Orthorhombic Zr3Mo13 from first principles

Zr3Mo13 was derived from V3Mo13 (Amm2) by replacing V by Zr.

We optimised the atoms and lattice with plane-wave r2SCAN in our DFT code, keeping the symmetry. We then ran the hybrid HSE06 (our DFT code) on the result. For comparison we relaxed it with PBEsol (our DFT code) and the machine-learned potential PET-MAD-S 1.6.

Computing times, on virtual CPUs of a shared Intel Xeon server
Method | k-points | One run
r2SCAN (our DFT code) | 3×6×6 | 2.2 min on 2 CPUs
r2SCAN (GPAW) | 3×6×6 | not given
PBEsol (our DFT code) | 3×6×6 | 2.4 min on 1 CPU
r2SCAN+SOC (our DFT code) | 3×6×6 | 3.6 min on 4 CPUs
HSE06 (our DFT code) | 3×6×6 | 3 min on 8 CPUs
PET-MAD-S 1.6 | n/a | under 1 s on 1 CPU
One run is the wall time to compute the 16-atom cell from scratch, at fixed geometry with those k-points, plus any analysis of its bands, orbitals and charges, which differs between methods.

HSE06 tends to make a metal's bands too wide and its moments too large, so a GGA is often nearer to measurement. The density of states is a broadened average over interpolated bands, and can be 20% or more from the value at the Fermi level itself.

Property | Method and value
Formation energy (eV/atom) | r2SCAN gives 0.015, PBEsol gives −0.004, PET-MAD-S 1.6 gives 0.008
Volume per atom (Å³) | r2SCAN gives 16.57, PBEsol gives 16.18, PET-MAD-S 1.6 gives 16.69
Bulk modulus (GPa) | PET-MAD-S 1.6 gives 161
Density of states within 0.4 eV of E_F (states/eV per atom) | r2SCAN gives 0.64, HSE06 gives 0.53, PBEsol gives 0.66
Highest phonon at Γ (cm⁻¹) | PBEsol gives 277, PET-MAD-S 1.6 gives 255

It has no band gap in r2SCAN, and the states at the Fermi level are mainly Mo d. It has none in HSE06 either.

At 0 K, PBEsol finds no imaginary vibration at the zone centre.

The crystal is orthorhombic (Amm2). Its primitive cell in extended XYZ format, in Å:
16
Lattice="9.0515 0 0 0 3.217 4.5519 0 -3.217 4.5519" pbc="T T T"
Zr 0 0 0.023
Zr 2.281 0 6.845
Zr 6.771 0 6.845
Mo 0 0 4.565
Mo 4.526 0 4.567
Mo 4.526 0 0.021
Mo 2.29 0 2.299
Mo 6.761 0 2.299
Mo 0 1.553 2.288
Mo 0 -1.553 2.288
Mo 4.526 1.56 2.296
Mo 4.526 -1.56 2.296
Mo 2.328 1.582 4.573
Mo 6.723 -1.582 4.573
Mo 6.723 1.582 4.573
Mo 2.328 -1.582 4.573